Magnetic moments of AgCu2VO4 (C2/c)

The starting structure is that of Ag3VO4 (C2/c), with the Ag on one of its sites replaced by Cu.

VASP relaxed the atoms and the lattice in PBE+U, with PBE PAW potentials (O, V_pv, Cu, Ag), a 520 eV cutoff, Gaussian smearing of 0.05 eV, U = 3.25 eV on V d and 5×5×3 k-points along the computed cell's own vectors. r2SCAN was run once at that geometry, with no U, from the same starting spins. The spins are collinear and spin–orbit coupling is left out, so no moment has an orbital part. An atom's moment is the part within a sphere round it, so the atoms' moments needn't add up to the cell's.

Computing times, on virtual CPUs of a shared Intel Xeon server
Method | k-points | Work | Runs | Total CPU time
PBE+U (VASP) | 5×5×3 | 1 cell of 16 atoms, relaxed | 5 | 82 min
r2SCAN (VASP) | 5×5×3 | 1 cell of 16 atoms, fixed geometry | 1 | 53 min
A total includes any relaxation, mostly from another method's geometry, and further runs for band edges, spin states, other properties or references, whose cells and meshes can differ.

The PBE+U formation energy is against the pure elements, each relaxed by the same method but with no U on V. It includes the fitted corrections of Wang et al. (2021) that the Materials Project uses: −0.687 eV for each O and −1.700 eV for each V. In a test on known compounds, such values lay typically 0.05 eV per atom from measured enthalpies, and over 0.18 in one case of ten. It doesn't show whether the crystal is stable against other compounds.

Net spin moment of the 16-atom cell: PBE+U gives 0.00 μB, r2SCAN gives 0.00 μB
Formation energy: PBE+U gives −1.339 eV/atom
Volume: PBE+U gives 13.75 Å³ per atom

In PBE+U the state given has no atom with a moment of 0.1 μB or more, and a gap at the computed k-points. Its spins started with sizes of 3 μB on V and 1 μB on Cu. The crystal was first relaxed from a start with parallel spins, and one other pattern of signs was then tried at that geometry. That ended with much the same moments as the first. An order that wasn't tried may lie lower. The relaxation kept the symmetry of the atoms and their starting spins. Any distortions of under 0.02 Å were then averaged out.

The crystal is monoclinic (C2/c). Its 16-atom cell in fractional coordinates:
a, b, c = 5.568, 5.568, 10.229 Å; α, β, γ = 116.99°, 116.99°, 53.72°
O 0.6358 0.0876 0.767
O 0.9124 0.3642 0.733
O 0.3642 0.9124 0.233
O 0.0876 0.6358 0.267
O 0.5426 0.273 0.0898
O 0.4574 0.727 0.9102
O 0.727 0.4574 0.4102
O 0.273 0.5426 0.5898
V 0.4262 0.5738 0.25
V 0.5738 0.4262 0.75
Cu 0.7836 0.6811 0.0847
Cu 0.6811 0.7836 0.5847
Cu 0.2164 0.3189 0.9153
Cu 0.3189 0.2164 0.4153
Ag 0 0 0
Ag 0 0 0.5

Spin moments in μB, in the same order of atoms:
PBE+U: 0.00 0.00 0.00 0.00 0.00 0.00 0.00 0.00 0.00 0.00 0.00 0.00 0.00 0.00 0.00 0.00
r2SCAN: 0.00 0.00 0.00 0.00 0.00 0.00 0.00 0.00 0.00 0.00 0.00 0.00 0.00 0.00 0.00 0.00